ZnY4Se7 (Cm)

This crystal was built from MgY4Se7 (Cm) by replacing Mg by Zn.

How was it computed?
Our DFT code relaxed the cell in PBEsol, with our DFT code's soft PAW datasets, plane waves to 420 eV, Gaussian smearing of 0.02 eV. That geometry also served for G0W0@PBEsol (VASP).

Computing times, on virtual CPUs of a shared AMD EPYC server
Method | k-points | One run
PBEsol (our DFT code) | 6×6×2 | 62 s on 1 CPU
mBEEF (VASP) | 6×6×2 | not given
r2SCAN (our DFT code) | 6×6×2 | 57 s on 1 CPU
revPBE0 (our DFT code) | 4×4×1 | 55 s on 2 CPUs
HSE06 (VASP) | 4×4×1 | not given
G0W0@PBEsol (VASP) | 4×4×1 | not given
One run is the wall time to compute the 12-atom cell from scratch, at fixed geometry with those k-points, plus any analysis of its bands, orbitals and charges, which differs between methods.

A machine-learned potential finds that this structure, once disturbed, distorts and gains at least 6 meV per atom. The G0W0@PBEsol gap is rough, as its basis and k-mesh aren't fully converged.

Where are the atoms?
The crystal is monoclinic (Cm). Its primitive cell in POSCAR format:
ZnY4Se7
1.0
-1.9616 -6.4683 -0.0398
1.9616 -6.4683 -0.0398
0 3.1991 11.3152
Zn Se Y
1 7 4
Direct
0.1199 0.1199 0.4204
0.9681 0.9681 0.2293
0.7301 0.7301 0.3427
0.6597 0.6597 0.0393
0.5253 0.5253 0.5131
0.334 0.334 0.9393
0.2578 0.2578 0.6281
0.031 0.031 0.7824
0.9952 0.9952 0.0037
0.8906 0.8906 0.5582
0.6843 0.6843 0.7813
0.3021 0.3021 0.1945

What does the calculation predict?
Band gap (eV): PBEsol gives 0.61, G0W0@PBEsol gives 1.37
Formation energy (eV/atom): PBEsol gives −1.635
Volume per atom (Å³): PBEsol gives 23.89
Bulk modulus (GPa): PBEsol gives 68

In PBEsol the gap is indirect; the valence edge is mainly Se p; the conduction edge is mainly Y d. revPBE0 typically makes a semiconductor's gap 0.6 eV too wide. The hybrid revPBE0 in our DFT code disagrees on the band gap, giving 2.08 eV.

What is known of its stability?
At 0 K, PBEsol finds no imaginary vibration at the zone centre, though r2SCAN in our DFT code finds a vibration that is very soft or unstable.